Relaxed structures: V2AlN

Films of V2AlN with (11-20) faces were cut to different thicknesses. Each has the bulk's composition, and bare surfaces. Indices refer to the conventional cell of the ordered crystal (R-3m). The in-plane lattice was held at the bulk's, and all atoms relaxed.

V2AlN (R-3m), relaxed in PBEsol:
{"group": "R-3m", "cell": {"a": 2.859, "c": 19.736}, "sites": [["Al", "3a", 0, 0, 0], ["N", "3b", 0, 0, 0.5], ["V", "6c", 0, 0, 0.221]]}

The (11-20) surface of V2AlN (R-3m), 4.3 Å film, relaxed in r2SCAN:
12
Lattice="6.8511 0.0194 0 -1.204 4.7977 0 0 0 15.8595" pbc="T T F"
N 3.426 0.01 6.463
Al -0.602 2.399 6.557
V 1.952 1.118 6.766
V 3.695 3.699 6.766
Al 0 0 7.93
V 4.317 1.08 7.93
N 2.824 2.409 7.93
V 1.33 3.737 7.93
V 1.952 1.118 9.094
V 3.695 3.699 9.094
Al -0.602 2.399 9.302
N 3.426 0.01 9.397

The (11-20) surface of V2AlN (R-3m), 4.3 Å film, relaxed in PBEsol:
12
Lattice="6.7825 0.0002 0 -1.2055 4.8034 0 0 0 15.8595" pbc="T T F"
N 3.391 0 6.442
Al -0.603 2.402 6.554
V 1.98 1.175 6.704
V 3.597 3.629 6.704
Al 0 0 7.93
V 4.271 1.035 7.93
N 2.789 2.402 7.93
V 1.306 3.769 7.93
V 1.98 1.175 9.156
V 3.597 3.629 9.156
Al -0.603 2.402 9.305
N 3.391 0 9.418

The (11-20) surface of V2AlN (R-3m), 5.7 Å film, relaxed in r2SCAN:
16
Lattice="6.8511 0.0194 0 -1.204 4.7977 0 0 0 17.2892" pbc="T T F"
N 3.426 0.01 6.374
V 2.057 1.236 6.645
Al -0.602 2.399 6.597
V 3.59 3.582 6.645
Al 0 0 7.921
V 4.302 1.042 7.855
N 2.824 2.409 7.95
V 1.345 3.775 7.855
N 3.426 0.01 9.34
V 1.947 1.376 9.434
Al -0.602 2.399 9.368
V 3.7 3.441 9.434
V 4.192 1.183 10.644
V 1.455 3.634 10.644
Al 0 0 10.692
N 2.824 2.409 10.915

The (11-20) surface of V2AlN (R-3m), 5.7 Å film, relaxed in PBEsol:
16
Lattice="6.7825 0.0002 0 -1.2055 4.8034 0 0 0 17.2892" pbc="T T F"
N 3.391 0 6.365
V 2.029 1.22 6.642
Al -0.603 2.402 6.58
V 3.548 3.584 6.642
Al 0 0 7.927
V 4.237 1.022 7.867
N 2.789 2.402 7.936
V 1.34 3.781 7.867
N 3.391 0 9.353
V 1.943 1.38 9.422
Al -0.603 2.402 9.362
V 3.634 3.424 9.422
V 4.151 1.182 10.648
V 1.426 3.622 10.648
Al 0 0 10.709
N 2.789 2.402 10.924

The (11-20) surface of V2AlN (R-3m), 7.1 Å film, relaxed in r2SCAN:
20
Lattice="6.8511 0.0194 0 -1.204 4.7977 0 0 0 18.719" pbc="T T F"
N 3.426 0.01 6.341
Al -0.602 2.399 6.596
V 2.004 1.144 6.699
V 3.643 3.673 6.699
V 4.294 1.026 7.866
N 2.824 2.409 7.893
V 1.354 3.792 7.866
Al 0 0 7.995
N 3.426 0.01 9.359
V 1.955 1.345 9.359
Al -0.602 2.399 9.359
V 3.692 3.472 9.359
Al 0 0 10.724
N 2.824 2.409 10.826
V 4.294 1.026 10.853
V 1.354 3.792 10.853
V 2.004 1.144 12.02
V 3.643 3.673 12.02
Al -0.602 2.399 12.123
N 3.426 0.01 12.378

The (11-20) surface of V2AlN (R-3m), 7.1 Å film, relaxed in PBEsol:
20
Lattice="6.7825 0.0002 0 -1.2055 4.8034 0 0 0 18.719" pbc="T T F"
N 3.391 0 6.354
Al -0.603 2.402 6.58
V 2 1.17 6.676
V 3.577 3.633 6.676
V 4.231 1.026 7.873
N 2.789 2.402 7.905
V 1.346 3.777 7.873
Al 0 0 7.979
N 3.391 0 9.359
V 1.95 1.347 9.359
Al -0.603 2.402 9.359
V 3.627 3.456 9.359
Al 0 0 10.74
V 4.231 1.026 10.846
N 2.789 2.402 10.814
V 1.346 3.777 10.846
V 2 1.17 12.043
V 3.577 3.633 12.043
Al -0.603 2.402 12.139
N 3.391 0 12.365

The (11-20) surface of V2AlN (R-3m), 8.6 Å film, relaxed in r2SCAN:
24
Lattice="6.8511 0.0194 0 -1.204 4.7977 0 0 0 20.1487" pbc="T T F"
N 3.426 0.01 6.356
Al -0.602 2.399 6.599
V 1.986 1.135 6.705
V 3.661 3.682 6.705
V 4.29 1.036 7.863
N 2.824 2.409 7.89
V 1.357 3.781 7.863
Al 0 0 8.016
N 3.426 0.01 9.365
V 1.96 1.33 9.352
Al -0.602 2.399 9.389
V 3.687 3.487 9.352
Al 0 0 10.759
V 4.289 1.088 10.796
N 2.824 2.409 10.783
V 1.358 3.729 10.796
Al -0.602 2.399 12.132
N 3.426 0.01 12.259
V 1.959 1.382 12.285
V 3.688 3.435 12.285
V 4.263 1.283 13.443
V 1.384 3.534 13.443
Al 0 0 13.549
N 2.824 2.409 13.793

The (11-20) surface of V2AlN (R-3m), 8.6 Å film, relaxed in PBEsol:
24
Lattice="6.7825 0.0002 0 -1.2055 4.8034 0 0 0 20.1487" pbc="T T F"
N 3.391 0 6.368
Al -0.603 2.402 6.578
V 1.99 1.168 6.686
V 3.587 3.635 6.686
V 4.233 1.03 7.874
N 2.789 2.402 7.917
V 1.344 3.774 7.874
Al 0 0 7.986
N 3.391 0 9.351
V 1.948 1.337 9.365
Al -0.603 2.402 9.384
V 3.629 3.466 9.365
Al 0 0 10.765
V 4.232 1.064 10.784
N 2.789 2.402 10.798
V 1.345 3.739 10.784
N 3.391 0 12.231
Al -0.603 2.402 12.163
V 1.947 1.372 12.275
V 3.63 3.431 12.275
V 4.19 1.234 13.463
V 1.387 3.57 13.463
Al 0 0 13.571
N 2.789 2.402 13.781
